Relaxed structures: AlInGa2N2As2

The amount of Hg in AlInGa2N2As2 was varied, by putting it in place of one Ga atom (site 1 of 4) in cells of 32 and 16 atoms. In each cell the atoms and the lattice relaxed.

AlInGa2N2As2 (Pmm2), relaxed in PBEsol (Quantum ESPRESSO):
{"group": "Pmm2", "cell": {"a": 3.583, "b": 3.687, "c": 20.923}, "sites": [["Al", "1d", 0.5, 0.5, 0.1492], ["Al", "1d", 0.5, 0.5, 0.3832], ["As", "1b", 0, 0.5, 0.0736], ["As", "1b", 0, 0.5, 0.3085], ["As", "1b", 0, 0.5, 0.5439], ["As", "1b", 0, 0.5, 0.8089], ["Ga", "1a", 0, 0, 0.0028], ["Ga", "1a", 0, 0, 0.237], ["Ga", "1a", 0, 0, 0.4715], ["Ga", "1a", 0, 0, 0.7369], ["In", "1d", 0.5, 0.5, 0.6326], ["In", "1d", 0.5, 0.5, 0.8985], ["N", "1c", 0.5, 0, 0.1878], ["N", "1c", 0.5, 0, 0.423], ["N", "1c", 0.5, 0, 0.6888], ["N", "1c", 0.5, 0, 0.9537]]}

Hg substituting for Ga (site 1 of 4) in AlInGa2N2As2 (Pmm2), 12.5% Hg, relaxed in PBEsol (Quantum ESPRESSO):
32
Lattice="-3.6377 3.6378 0 -3.6377 -3.6378 0 3.6377 0 21.2395" pbc="T T T"
As -3.638 -1.855 1.469
As -3.638 1.855 1.469
Al -1.819 -1.819 3.056
Al -1.819 1.819 3.056
N -5.27 0 3.82
N -2.006 0 3.82
Ga -3.638 0 4.894
Hg 0 0 5.075
As -3.638 -1.657 6.717
As -3.638 1.657 6.717
Al -1.819 -1.819 8.259
Al -1.819 1.819 8.259
N -5.491 0 9.109
N -1.785 0 9.109
Ga -3.638 0 10.099
Ga 0 0 10.136
As 0 -1.83 11.647
As 0 1.83 11.647
In -1.819 -1.819 13.461
In -1.819 1.819 13.461
N -1.815 0 14.664
N 1.815 0 14.664
Ga -3.638 0 15.652
Ga 0 0 15.657
As 0 -1.822 17.174
As 0 1.822 17.174
In -1.819 -1.819 19.01
In -1.819 1.819 19.01
N -1.806 0 20.19
N 1.806 0 20.19
Ga -3.638 0 21.174
Ga 0 0 21.234

Hg substituting for Ga (site 1 of 4) in AlInGa2N2As2 (Pmm2), 25% Hg, relaxed in PBEsol (Quantum ESPRESSO):
16
Lattice="3.6358 0 0 0 3.5951 0 0 0 21.8386" pbc="T T T"
As 0 1.798 1.396
Al 1.818 1.798 3.047
N 1.818 0 3.744
Hg 0 0 5.149
As 0 1.798 7.066
Al 1.818 1.798 8.636
N 1.818 0 9.503
Ga 0 0 10.503
As 0 1.798 12.06
In 1.818 1.798 13.875
N 1.818 0 15.103
Ga 0 0 16.092
As 0 1.798 17.634
In 1.818 1.798 19.467
N 1.818 0 20.672
Ga 0 0 21.682
